Relaxed structures: KCuS

In KCuS, every S atom was replaced by O, Se or Te. Each began in the structure of KCuS, and the atoms and the lattice relaxed within its symmetry.

KCuS (Cmcm), relaxed in r2SCAN (our DFT code):
{"group": "Cmcm", "cell": {"a": 6.271, "b": 11.154, "c": 5.282}, "sites": [["Cu", "4a", 0, 0, 0], ["K", "4c", 0, 0.3067, 0.75], ["S", "4c", 0, 0.1507, 0.25]]}

KCuS (Cmcm), relaxed in PBEsol (our DFT code):
{"group": "Cmcm", "cell": {"a": 6.205, "b": 11.147, "c": 5.231}, "sites": [["Cu", "4a", 0, 0, 0], ["K", "4c", 0, 0.3053, 0.75], ["S", "4c", 0, 0.1507, 0.25]]}

KCuS (Cmcm), relaxed in AM05 (VASP):
{"group": "Cmcm", "cell": {"a": 6.247, "b": 11.442, "c": 5.275}, "sites": [["Cu", "4a", 0, 0, 0], ["K", "4c", 0, 0.3011, 0.75], ["S", "4c", 0, 0.1465, 0.25]]}

KCuS (Cmcm), relaxed in r2SCAN+D3(BJ)-ATM (our DFT code):
{"group": "Cmcm", "cell": {"a": 6.255, "b": 10.742, "c": 5.273}, "sites": [["Cu", "4a", 0, 0, 0], ["K", "4c", 0, 0.3143, 0.25], ["S", "4c", 0, 0.1563, 0.75]]}

KCuS (Cmcm), relaxed in HSE06 (VASP):
{"group": "Cmcm", "cell": {"a": 6.217, "b": 11.494, "c": 5.415}, "sites": [["Cu", "4a", 0, 0, 0], ["K", "4c", 0, 0.2964, 0.75], ["S", "4c", 0, 0.1458, 0.25]]}

KCuS (Cmcm), relaxed in HSE03 (our DFT code):
{"group": "Cmcm", "cell": {"a": 6.215, "b": 11.522, "c": 5.41}, "sites": [["Cu", "4a", 0, 0, 0], ["K", "4c", 0, 0.2961, 0.75], ["S", "4c", 0, 0.1457, 0.25]]}

KCuS (Cmcm), relaxed in LDA (CP2K):
{"group": "Cmcm", "cell": {"a": 6.129, "b": 10.704, "c": 5.178}, "sites": [["Cu", "4a", 0, 0, 0], ["K", "4c", 0, 0.3113, 0.75], ["S", "4c", 0, 0.1573, 0.25]]}

KCuO (Cmcm), relaxed in PBEsol (our DFT code):
{"group": "Cmcm", "cell": {"a": 5.194, "b": 9.967, "c": 4.878}, "sites": [["Cu", "4a", 0, 0, 0], ["K", "4c", 0, 0.3007, 0.75], ["O", "4c", 0, 0.1349, 0.25]]}

KCuO (Cmcm), relaxed in AM05 (VASP):
{"group": "Cmcm", "cell": {"a": 5.241, "b": 10.104, "c": 4.91}, "sites": [["Cu", "4a", 0, 0, 0], ["K", "4c", 0, 0.3004, 0.75], ["O", "4c", 0, 0.1333, 0.25]]}

KCuO (Cmcm), relaxed in r2SCAN+D3(BJ)-ATM (our DFT code):
{"group": "Cmcm", "cell": {"a": 5.195, "b": 9.915, "c": 4.854}, "sites": [["Cu", "4a", 0, 0, 0], ["K", "4c", 0, 0.3013, 0.75], ["O", "4c", 0, 0.1364, 0.25]]}

KCuO (Cmcm), relaxed in HSE06 (VASP):
{"group": "Cmcm", "cell": {"a": 5.158, "b": 10.208, "c": 5.027}, "sites": [["Cu", "4a", 0, 0, 0], ["K", "4c", 0, 0.2971, 0.75], ["O", "4c", 0, 0.13, 0.25]]}

KCuO (Cmcm), relaxed in HSE03 (our DFT code):
{"group": "Cmcm", "cell": {"a": 5.154, "b": 10.2, "c": 5.026}, "sites": [["Cu", "4a", 0, 0, 0], ["K", "4c", 0, 0.2976, 0.75], ["O", "4c", 0, 0.1293, 0.25]]}

KCuSe (Cmcm), unstable to distortion according to a learned potential, relaxed in r2SCAN (our DFT code):
{"group": "Cmcm", "cell": {"a": 6.515, "b": 11.737, "c": 5.379}, "sites": [["Cu", "4a", 0, 0, 0], ["K", "4c", 0, 0.3097, 0.75], ["Se", "4c", 0, 0.1548, 0.25]]}

KCuSe (Cmcm), unstable to distortion according to a learned potential, relaxed in PBEsol (our DFT code):
{"group": "Cmcm", "cell": {"a": 6.449, "b": 11.704, "c": 5.317}, "sites": [["Cu", "4a", 0, 0, 0], ["K", "4c", 0, 0.3094, 0.75], ["Se", "4c", 0, 0.1552, 0.25]]}

KCuSe (Cmcm), unstable to distortion according to a learned potential, relaxed in AM05 (VASP):
{"group": "Cmcm", "cell": {"a": 6.498, "b": 12.043, "c": 5.372}, "sites": [["Cu", "4a", 0, 0, 0], ["K", "4c", 0, 0.3041, 0.75], ["Se", "4c", 0, 0.1506, 0.25]]}

KCuSe (Cmcm), unstable to distortion according to a learned potential, relaxed in r2SCAN+D3(BJ)-ATM (our DFT code):
{"group": "Cmcm", "cell": {"a": 6.491, "b": 11.198, "c": 5.389}, "sites": [["Cu", "4a", 0, 0, 0], ["K", "4c", 0, 0.3185, 0.25], ["Se", "4c", 0, 0.1615, 0.75]]}

KCuSe (Cmcm), unstable to distortion according to a learned potential, relaxed in HSE06 (VASP):
{"group": "Cmcm", "cell": {"a": 6.471, "b": 12.036, "c": 5.562}, "sites": [["Cu", "4a", 0, 0, 0], ["K", "4c", 0, 0.2971, 0.75], ["Se", "4c", 0, 0.1498, 0.25]]}

KCuSe (Cmcm), unstable to distortion according to a learned potential, relaxed in HSE03 (our DFT code):
{"group": "Cmcm", "cell": {"a": 6.475, "b": 12.04, "c": 5.559}, "sites": [["Cu", "4a", 0, 0, 0], ["K", "4c", 0, 0.2973, 0.75], ["Se", "4c", 0, 0.1499, 0.25]]}

KCuTe (Cmcm), unstable to distortion according to a learned potential, relaxed in PBEsol (our DFT code):
{"group": "Cmcm", "cell": {"a": 6.835, "b": 13.254, "c": 5.318}, "sites": [["Cu", "4a", 0, 0, 0], ["K", "4c", 0, 0.3155, 0.75], ["Te", "4c", 0, 0.1535, 0.25]]}

KCuTe (Cmcm), unstable to distortion according to a learned potential, relaxed in AM05 (VASP):
{"group": "Cmcm", "cell": {"a": 6.898, "b": 13.503, "c": 5.437}, "sites": [["Cu", "4a", 0, 0, 0], ["K", "4c", 0, 0.3089, 0.75], ["Te", "4c", 0, 0.1495, 0.25]]}

KCuTe (Cmcm), unstable to distortion according to a learned potential, relaxed in r2SCAN+D3(BJ)-ATM (our DFT code):
{"group": "Cmcm", "cell": {"a": 6.876, "b": 13.01, "c": 5.339}, "sites": [["Cu", "4a", 0, 0, 0], ["K", "4c", 0, 0.3226, 0.75], ["Te", "4c", 0, 0.1568, 0.25]]}

KCuTe (Cmcm), unstable to distortion according to a learned potential, relaxed in HSE03 (our DFT code) (doubtful: it relaxed to a cell whose proportions differ from the given one's by over 8%):
{"group": "Cmcm", "cell": {"a": 6.892, "b": 13.2, "c": 5.794}, "sites": [["Cu", "4a", 0, 0, 0], ["K", "4c", 0, 0.2975, 0.75], ["Te", "4c", 0, 0.1504, 0.25]]}

KCuTe (Cmcm), unstable to distortion according to a learned potential, relaxed in LDA (CP2K):
{"group": "Cmcm", "cell": {"a": 6.73, "b": 12.902, "c": 5.194}, "sites": [["Cu", "4a", 0, 0, 0], ["K", "4c", 0, 0.3238, 0.75], ["Te", "4c", 0, 0.1597, 0.25]]}

KCuSe (Cmcm), held on the lattice of KCuS, relaxed in r2SCAN (our DFT code):
{"group": "Cmcm", "cell": {"a": 6.271, "b": 11.155, "c": 5.282}, "sites": [["Cu", "4a", 0, 0, 0], ["K", "4c", 0, 0.3246, 0.75], ["Se", "4c", 0, 0.1635, 0.25]]}

KCuSe (Cmcm), held on the lattice of KCuS, relaxed in PBEsol (our DFT code):
{"group": "Cmcm", "cell": {"a": 6.205, "b": 11.147, "c": 5.231}, "sites": [["Cu", "4a", 0, 0, 0], ["K", "4c", 0, 0.3236, 0.75], ["Se", "4c", 0, 0.1635, 0.25]]}

KCuSe (Cmcm), held on the lattice of KCuS, relaxed in AM05 (VASP):
{"group": "Cmcm", "cell": {"a": 6.248, "b": 11.443, "c": 5.275}, "sites": [["Cu", "4a", 0, 0, 0], ["K", "4c", 0, 0.3176, 0.75], ["Se", "4c", 0, 0.1589, 0.25]]}

KCuSe (Cmcm), held on the lattice of KCuS, relaxed in r2SCAN+D3(BJ)-ATM (our DFT code):
{"group": "Cmcm", "cell": {"a": 6.255, "b": 10.744, "c": 5.271}, "sites": [["Cu", "4a", 0, 0, 0], ["K", "4c", 0, 0.334, 0.25], ["Se", "4c", 0, 0.1697, 0.75]]}

KCuSe (Cmcm), held on the lattice of KCuS, relaxed in HSE06 (VASP):
{"group": "Cmcm", "cell": {"a": 6.217, "b": 11.49, "c": 5.415}, "sites": [["Cu", "4a", 0, 0, 0], ["K", "4c", 0, 0.3098, 0.75], ["Se", "4c", 0, 0.1577, 0.25]]}

KCuSe (Cmcm), held on the lattice of KCuS, relaxed in HSE03 (our DFT code):
{"group": "Cmcm", "cell": {"a": 6.214, "b": 11.523, "c": 5.409}, "sites": [["Cu", "4a", 0, 0, 0], ["K", "4c", 0, 0.3096, 0.75], ["Se", "4c", 0, 0.1575, 0.25]]}
